Relaxed structures: Al2Ga2N3As

A uniaxial stress strained Al2Ga2N3As along [0001]. Positive strain is tensile. Indices refer to the conventional cell of the ordered crystal (P3m1). The atoms and the rest of the lattice relaxed, so that the only stress is the imposed one.

Al2Ga2N3As (P3m1), relaxed in OFR2 (VASP):
{"group": "P3m1", "cell": {"a": 3.32, "c": 11.226}, "sites": [["Al", "1a", 0, 0, 0.7635], ["Al", "1c", "2/3", "1/3", 0.5468], ["As", "1a", 0, 0, 0.4316], ["Ga", "1a", 0, 0, 0.2123], ["Ga", "1c", "2/3", "1/3", 0.9858], ["N", "1a", 0, 0, 0.9319], ["N", "1c", "2/3", "1/3", 0.1611], ["N", "1c", "2/3", "1/3", 0.7151]]}

Al2Ga2N3As (P3m1), -1.2% uniaxial strain along [0001], relaxed in r2SCAN (VASP):
{"group": "P3m1", "cell": {"a": 3.34, "c": 11.04}, "sites": [["Al", "1a", 0, 0, 0.7622], ["Al", "1c", "2/3", "1/3", 0.545], ["As", "1a", 0, 0, 0.4333], ["Ga", "1a", 0, 0, 0.2132], ["Ga", "1c", "2/3", "1/3", 0.9852], ["N", "1a", 0, 0, 0.932], ["N", "1c", "2/3", "1/3", 0.1623], ["N", "1c", "2/3", "1/3", 0.7148]]}

Al2Ga2N3As (P3m1), -1.2% uniaxial strain along [0001], relaxed in PBEsol (VASP):
{"group": "P3m1", "cell": {"a": 3.315, "c": 11.165}, "sites": [["Al", "1a", 0, 0, 0.7636], ["Al", "1c", "2/3", "1/3", 0.5485], ["As", "1a", 0, 0, 0.4306], ["Ga", "1a", 0, 0, 0.2105], ["Ga", "1c", "2/3", "1/3", 0.9851], ["N", "1a", 0, 0, 0.9324], ["N", "1c", "2/3", "1/3", 0.1606], ["N", "1c", "2/3", "1/3", 0.7167]]}

Al2Ga2N3As (P3m1), -1.2% uniaxial strain along [0001], relaxed in OFR2 (VASP):
{"group": "P3m1", "cell": {"a": 3.33, "c": 11.093}, "sites": [["Al", "1a", 0, 0, 0.7628], ["Al", "1c", "2/3", "1/3", 0.5457], ["As", "1a", 0, 0, 0.4319], ["Ga", "1a", 0, 0, 0.2123], ["Ga", "1c", "2/3", "1/3", 0.9854], ["N", "1a", 0, 0, 0.9325], ["N", "1c", "2/3", "1/3", 0.162], ["N", "1c", "2/3", "1/3", 0.7154]]}

Al2Ga2N3As (P3m1), -2.4% uniaxial strain along [0001], relaxed in r2SCAN (VASP):
{"group": "P3m1", "cell": {"a": 3.352, "c": 10.906}, "sites": [["Al", "1a", 0, 0, 0.7616], ["Al", "1c", "2/3", "1/3", 0.5441], ["As", "1a", 0, 0, 0.4336], ["Ga", "1a", 0, 0, 0.2129], ["Ga", "1c", "2/3", "1/3", 0.9846], ["N", "1a", 0, 0, 0.9328], ["N", "1c", "2/3", "1/3", 0.163], ["N", "1c", "2/3", "1/3", 0.7154]]}

Al2Ga2N3As (P3m1), -2.4% uniaxial strain along [0001], relaxed in PBEsol (VASP):
{"group": "P3m1", "cell": {"a": 3.329, "c": 11.029}, "sites": [["Al", "1a", 0, 0, 0.7628], ["Al", "1c", "2/3", "1/3", 0.5471], ["As", "1a", 0, 0, 0.4311], ["Ga", "1a", 0, 0, 0.2106], ["Ga", "1c", "2/3", "1/3", 0.9848], ["N", "1a", 0, 0, 0.9331], ["N", "1c", "2/3", "1/3", 0.1617], ["N", "1c", "2/3", "1/3", 0.7168]]}

Al2Ga2N3As (P3m1), -2.4% uniaxial strain along [0001], relaxed in OFR2 (VASP):
{"group": "P3m1", "cell": {"a": 3.341, "c": 10.958}, "sites": [["Al", "1a", 0, 0, 0.7621], ["Al", "1c", "2/3", "1/3", 0.545], ["As", "1a", 0, 0, 0.4322], ["Ga", "1a", 0, 0, 0.212], ["Ga", "1c", "2/3", "1/3", 0.9848], ["N", "1a", 0, 0, 0.9332], ["N", "1c", "2/3", "1/3", 0.1627], ["N", "1c", "2/3", "1/3", 0.7161]]}

Al2Ga2N3As (P3m1), -3.6% uniaxial strain along [0001], relaxed in r2SCAN (VASP):
{"group": "P3m1", "cell": {"a": 3.364, "c": 10.772}, "sites": [["Al", "1a", 0, 0, 0.7608], ["Al", "1c", "2/3", "1/3", 0.5433], ["As", "1a", 0, 0, 0.4341], ["Ga", "1a", 0, 0, 0.2124], ["Ga", "1c", "2/3", "1/3", 0.9839], ["N", "1a", 0, 0, 0.9336], ["N", "1c", "2/3", "1/3", 0.1637], ["N", "1c", "2/3", "1/3", 0.7162]]}

Al2Ga2N3As (P3m1), -3.6% uniaxial strain along [0001], relaxed in PBEsol (VASP):
{"group": "P3m1", "cell": {"a": 3.342, "c": 10.893}, "sites": [["Al", "1a", 0, 0, 0.762], ["Al", "1c", "2/3", "1/3", 0.5462], ["As", "1a", 0, 0, 0.4316], ["Ga", "1a", 0, 0, 0.2103], ["Ga", "1c", "2/3", "1/3", 0.9842], ["N", "1a", 0, 0, 0.9338], ["N", "1c", "2/3", "1/3", 0.1626], ["N", "1c", "2/3", "1/3", 0.7174]]}

Al2Ga2N3As (P3m1), -3.6% uniaxial strain along [0001], relaxed in OFR2 (VASP):
{"group": "P3m1", "cell": {"a": 3.353, "c": 10.823}, "sites": [["Al", "1a", 0, 0, 0.7612], ["Al", "1c", "2/3", "1/3", 0.544], ["As", "1a", 0, 0, 0.4325], ["Ga", "1a", 0, 0, 0.2118], ["Ga", "1c", "2/3", "1/3", 0.9845], ["N", "1a", 0, 0, 0.9339], ["N", "1c", "2/3", "1/3", 0.1636], ["N", "1c", "2/3", "1/3", 0.7166]]}

Al2Ga2N3As (P3m1), -3.6% uniaxial strain along [0001], other dimensions held, relaxed in r2SCAN (VASP):
{"group": "P3m1", "cell": {"a": 3.33, "c": 10.772}, "sites": [["Al", "1a", 0, 0, 0.761], ["Al", "1c", "2/3", "1/3", 0.5439], ["As", "1a", 0, 0, 0.4332], ["Ga", "1a", 0, 0, 0.2128], ["Ga", "1c", "2/3", "1/3", 0.9842], ["N", "1a", 0, 0, 0.9333], ["N", "1c", "2/3", "1/3", 0.1635], ["N", "1c", "2/3", "1/3", 0.7161]]}

Al2Ga2N3As (P3m1), -3.6% uniaxial strain along [0001], other dimensions held, relaxed in PBEsol (VASP):
{"group": "P3m1", "cell": {"a": 3.304, "c": 10.893}, "sites": [["Al", "1a", 0, 0, 0.7623], ["Al", "1c", "2/3", "1/3", 0.547], ["As", "1a", 0, 0, 0.4304], ["Ga", "1a", 0, 0, 0.2105], ["Ga", "1c", "2/3", "1/3", 0.9844], ["N", "1a", 0, 0, 0.9336], ["N", "1c", "2/3", "1/3", 0.1622], ["N", "1c", "2/3", "1/3", 0.7175]]}

Al2Ga2N3As (P3m1), -3.6% uniaxial strain along [0001], other dimensions held, relaxed in OFR2 (VASP):
{"group": "P3m1", "cell": {"a": 3.319, "c": 10.823}, "sites": [["Al", "1a", 0, 0, 0.7614], ["Al", "1c", "2/3", "1/3", 0.5446], ["As", "1a", 0, 0, 0.4316], ["Ga", "1a", 0, 0, 0.212], ["Ga", "1c", "2/3", "1/3", 0.9847], ["N", "1a", 0, 0, 0.9337], ["N", "1c", "2/3", "1/3", 0.1634], ["N", "1c", "2/3", "1/3", 0.7165]]}
